Relaxed structures: SnPtTeSSe2

One point defect at a time was put into a sheet of SnPtTeSSe2: Te vacancy; Sn-on-Te antisite; Se-on-Pt antisite. The perfect cell has 36 atoms. Its lattice was held, and the atoms relaxed.

A sheet of SnPtTeSSe2, relaxed in PBEsol:
36
Lattice="-6.5439 -11.356 0 13.0879 0 0 0 0 16.0405" pbc="T T F"
Se -0.176 -9.463 6.593
Se 6.368 -9.463 6.593
Se -3.121 -7.571 6.627
Se 3.423 -7.571 6.627
Se -0.176 -5.678 6.593
Se 6.368 -5.678 6.593
Se 3.423 -3.785 6.627
Se 9.967 -3.785 6.627
Se -0.176 -1.893 6.593
Se 6.368 -1.893 6.593
Se 3.423 0 6.627
Se 9.967 0 6.627
Pt -2.216 -9.463 8.048
Pt 4.328 -9.463 8.048
Sn 1.148 -7.571 8.026
Sn 7.692 -7.571 8.026
Pt -2.216 -5.678 8.048
Pt 4.328 -5.678 8.048
Sn 1.148 -3.785 8.026
Sn 7.692 -3.785 8.026
Pt 4.328 -1.893 8.048
Pt 10.872 -1.893 8.048
Sn 1.148 0 8.026
Sn 7.692 0 8.026
S -4.203 -9.463 9.369
S 2.341 -9.463 9.369
S 2.341 -5.678 9.369
S 8.885 -5.678 9.369
S 2.341 -1.893 9.369
S 8.885 -1.893 9.369
Te -1.248 -7.571 9.614
Te 5.296 -7.571 9.614
Te -1.248 -3.785 9.614
Te 5.296 -3.785 9.614
Te 5.296 0 9.614
Te 11.84 0 9.614

A neutral Te vacancy in a sheet of SnPtTeSSe2, 36-atom cell, relaxed in PBEsol:
35
Lattice="-6.5439 -11.356 0 13.0879 0 0 0 0 16.0405" pbc="T T F"
Se 3.55 0 6.522
Se 6.37 -9.508 6.606
Se -0.181 -9.414 6.6
Se 3.388 -7.517 6.64
Se -0.186 -5.666 6.648
Se 6.357 -5.69 6.648
Se 9.932 -3.839 6.64
Se 6.363 -1.942 6.6
Se -0.174 -1.848 6.606
Se 9.96 0 6.561
Se -3.136 -7.545 6.674
Se 3.407 -3.811 6.674
Sn 1.293 0 7.802
Pt -2.211 -9.463 8.046
Pt 4.293 -9.519 7.951
Pt 4.333 -1.893 8.046
Pt 10.837 -1.837 7.951
Sn 7.697 0 7.977
Sn 1.146 -7.573 8.096
Sn 7.673 -7.57 8.072
Pt 4.317 -5.721 8.104
Pt -2.227 -5.635 8.104
Sn 1.129 -3.786 8.072
Sn 7.69 -3.783 8.096
S -4.231 -9.539 9.341
S 2.403 -9.529 9.324
S 2.313 -1.817 9.341
S 8.947 -1.827 9.324
S 2.333 -5.683 9.432
S 8.877 -5.673 9.432
Te 5.277 -7.69 9.616
Te -1.284 -7.574 9.645
Te 5.26 -3.782 9.645
Te -1.267 -3.666 9.616
Te 5.331 0 9.601

A neutral Sn-on-Te antisite in a sheet of SnPtTeSSe2, 36-atom cell, relaxed in PBEsol:
36
Lattice="-6.5439 -11.356 0 13.0879 0 0 0 0 16.0405" pbc="T T F"
Se -2.975 -11.353 6.511
Se 3.322 -7.372 6.537
Se 9.866 -3.978 6.537
Se -0.144 -9.435 6.613
Se 6.337 -5.711 6.607
Se -0.207 -5.639 6.607
Se 6.4 -1.915 6.613
Se 3.455 -11.353 6.655
Se 6.36 -9.499 6.653
Se -3.12 -7.578 6.658
Se 3.424 -3.772 6.658
Se -0.184 -1.851 6.653
Sn -5.215 -11.353 7.796
Sn 1.169 -11.353 8.017
Pt -2.183 -9.47 8.046
Pt 4.33 -9.473 8.047
Sn 1.162 -7.488 7.985
Sn 7.706 -3.861 7.985
Pt 4.361 -1.879 8.046
Pt 10.874 -1.876 8.047
Sn 7.694 -7.572 8.061
Pt -2.224 -5.678 8.087
Pt 4.32 -5.671 8.087
Sn 1.15 -3.778 8.061
S -4.203 -9.534 9.345
S 2.341 -1.815 9.345
S 2.393 -9.516 9.416
S 2.342 -5.658 9.417
S 8.886 -5.692 9.417
S 8.937 -1.834 9.416
Te -1.192 -11.353 9.628
Te -1.22 -7.588 9.623
Te 5.288 -7.596 9.61
Te -1.256 -3.753 9.61
Te 5.324 -3.762 9.623
Sn 4.471 -11.353 9.971

A neutral Se-on-Pt antisite in a sheet of SnPtTeSSe2, 36-atom cell, relaxed in PBEsol:
36
Lattice="-6.5439 -11.356 0 13.0879 0 0 0 0 16.0405" pbc="T T F"
Se -0.056 -1.893 6.433
Se 3.344 -11.217 6.502
Se 9.888 -3.925 6.502
Se -3.112 -11.344 6.637
Se -0.179 -9.454 6.613
Se 6.366 -9.469 6.599
Se -3.121 -7.557 6.642
Se 3.423 -7.584 6.642
Se -0.178 -5.673 6.599
Se 6.364 -5.687 6.613
Se 3.432 -3.797 6.637
Se 6.384 -1.893 6.615
Pt 4.322 -9.472 8.048
Sn 1.145 -7.571 8.046
Sn 7.689 -7.571 8.046
Pt -2.222 -5.669 8.048
Sn 1.128 -3.777 8.007
Sn 7.717 -3.781 8.033
Pt 4.33 -1.893 8.049
Se 10.892 -1.893 7.982
Sn 1.128 -0.009 8.007
Sn 7.717 -0.004 8.033
Pt -2.217 -9.452 8.066
Pt 4.327 -5.689 8.066
S 2.325 -1.893 9.339
S -4.212 -9.468 9.372
S 2.344 -9.476 9.379
S 2.332 -5.673 9.372
S 8.888 -5.666 9.379
S 8.834 -1.893 9.457
Te -1.246 -11.354 9.616
Te 5.29 -7.598 9.631
Te -1.254 -7.543 9.631
Te 5.298 -3.787 9.616
Te 5.341 -11.305 9.705
Te -1.203 -3.836 9.705
